Relaxed structures: ZrTiO4

A uniaxial stress strained ZrTiO4 along [010]. Positive strain is tensile. Indices refer to the conventional cell of the ordered crystal (Cmmm). On the tetragonal axes of the simpler crystal in which Ti and Zr aren't told apart, [010] is of the type <110>. The atoms and the rest of the lattice relaxed, so that the only stress is the imposed one.

ZrTiO4 (Cmmm), +0.75% uniaxial strain along [010], relaxed in PBEsol (VASP):
{"group": "Cmmm", "cell": {"a": 6.646, "b": 6.757, "c": 3.101}, "sites": [["O", "4g", 0.2057, 0, 0], ["O", "4j", 0, 0.314, 0.5], ["Ti", "2b", 0, 0.5, 0], ["Zr", "2d", 0, 0, 0.5]]}

ZrTiO4 (Cmmm), +1.5% uniaxial strain along [010], relaxed in PBEsol (VASP):
{"group": "Cmmm", "cell": {"a": 6.65, "b": 6.807, "c": 3.095}, "sites": [["O", "4g", 0.2056, 0, 0], ["O", "4j", 0, 0.314, 0.5], ["Ti", "2b", 0, 0.5, 0], ["Zr", "2d", 0, 0, 0.5]]}

ZrTiO4 (Cmmm), +2.25% uniaxial strain along [010], relaxed in PBEsol (VASP):
{"group": "Cmmm", "cell": {"a": 6.654, "b": 6.857, "c": 3.089}, "sites": [["O", "4g", 0.2054, 0, 0], ["O", "4j", 0, 0.3141, 0.5], ["Ti", "2b", 0, 0.5, 0], ["Zr", "2d", 0, 0, 0.5]]}

ZrTiO4 (Cmmm), +2.25% uniaxial strain along [010], other dimensions held, relaxed in PBEsol (VASP):
{"group": "Cmmm", "cell": {"a": 6.641, "b": 6.857, "c": 3.108}, "sites": [["O", "4g", 0.2051, 0, 0], ["O", "4j", 0, 0.3143, 0.5], ["Ti", "2b", 0, 0.5, 0], ["Zr", "2d", 0, 0, 0.5]]}
